Relaxed structures: Mo2STe3

The S and Te atoms of Mo2STe3 were arranged in different patterns on the sites that they share. All patterns used one cell of 12 atoms with 8 of these sites, and the atoms and the lattice relaxed.

Mo2STe3 (P3m1), P3m1 order with 18% unlike pairs, relaxed in rev-vdW-DF2 (Quantum ESPRESSO):
{"group": "P3m1", "cell": {"a": 3.449, "c": 27.344}, "sites": [["Mo", "1a", 0, 0, 0.135], ["Mo", "1a", 0, 0, 0.6097], ["Mo", "1c", "2/3", "1/3", 0.3715], ["Mo", "1c", "2/3", "1/3", 0.873], ["S", "1a", 0, 0, 0.3187], ["S", "1c", "2/3", "1/3", 0.5569], ["Te", "1a", 0, 0, 0.4402], ["Te", "1a", 0, 0, 0.8055], ["Te", "1a", 0, 0, 0.9408], ["Te", "1c", "2/3", "1/3", 0.0675], ["Te", "1c", "2/3", "1/3", 0.2027], ["Te", "1c", "2/3", "1/3", 0.6783]]}

Mo2STe3 (P3m1), P3m1 order with 14% unlike pairs, relaxed in rev-vdW-DF2 (Quantum ESPRESSO):
{"group": "P3m1", "cell": {"a": 3.446, "c": 13.696}, "sites": [["Mo", "1a", 0, 0, 0.7572], ["Mo", "1c", "2/3", "1/3", 0.2321], ["S", "1a", 0, 0, 0.1263], ["Te", "1a", 0, 0, 0.3692], ["Te", "1c", "2/3", "1/3", 0.6225], ["Te", "1c", "2/3", "1/3", 0.8926]]}

Mo2STe3 (P-6m2), P3m1 order with 12% unlike pairs, relaxed in rev-vdW-DF2 (Quantum ESPRESSO):
{"group": "P-6m2", "cell": {"a": 3.444, "c": 27.428}, "sites": [["Mo", "1a", 0, 0, 0], ["Mo", "1b", 0, 0, 0.5], ["Mo", "2i", "2/3", "1/3", 0.2381], ["S", "2i", "2/3", "1/3", 0.0542], ["Te", "2g", 0, 0, 0.1707], ["Te", "2g", 0, 0, 0.3056], ["Te", "2i", "2/3", "1/3", 0.4325]]}
